Relaxed structures: AuCuSn2

In AuCuSn2, every Sn atom was replaced by In or Sb. Each began in the structure of AuCuSn2, and the atoms and the lattice relaxed within its symmetry.

AuCuSb2 (P-3m1), relaxed in PBE (VASP):
{"group": "P-3m1", "cell": {"a": 4.356, "c": 5.354}, "sites": [["Au", "1b", 0, 0, 0.5], ["Cu", "1a", 0, 0, 0], ["Sb", "2d", "1/3", "2/3", 0.226]]}
